Crystal record: Si3C2Ge (I-4m2)

The starting structure is that of SiC (F-43m), with 1/3 of the C replaced by Ge in one ordered arrangement.

PBEsol: plane-wave DFT (VASP), gave the structure
MACE-MPA-0: machine-learned potential, relaxed for itself

Computing times, on virtual CPUs of a shared server
Method | k-points | One run
PBEsol (VASP) | 12×12×12 | 2.4 min on 1 CPU
MACE-MPA-0 | n/a | under 1 s on 1 CPU
One run is the wall time to compute the 6-atom cell from scratch, at fixed geometry with those k-points, plus any analysis of its bands, orbitals and charges, which differs between methods.

The density of states is a broadened average over interpolated bands, and can be 20% or more from the value at the Fermi level itself. The formation energy's elemental references include diamond-cubic C.

data_Si3C2Ge
_symmetry_space_group_name_H-M 'I-4m2'
_symmetry_Int_Tables_number 119
_cell_length_a 3.261
_cell_length_b 3.261
_cell_length_c 14.801
_cell_angle_alpha 90
_cell_angle_beta 90
_cell_angle_gamma 90
loop_
_atom_site_label
_atom_site_fract_x
_atom_site_fract_y
_atom_site_fract_z
C1 0 0 0.3202
Si1 0.5 0 0.25
Si2 0 0.5 0.1112
Ge1 0 0 0

Property | Method and value
Formation energy (eV/atom) | PBEsol gives 0.147, MACE-MPA-0 gives 0.043
Volume per atom (Å³) | PBEsol gives 13.12, MACE-MPA-0 gives 13.31
Bulk modulus (GPa) | MACE-MPA-0 gives 144
Density of states at E_F (states/eV per atom) | PBEsol gives 0.20
Highest phonon at Γ (cm⁻¹) | MACE-MPA-0 gives 685

It has no band gap in PBEsol, and the states at the Fermi level are mainly Ge p and Si p.

At 0 K, MACE-MPA-0 finds no imaginary vibration in a supercell of 24 atoms. In PBEsol it is unstable against its elements.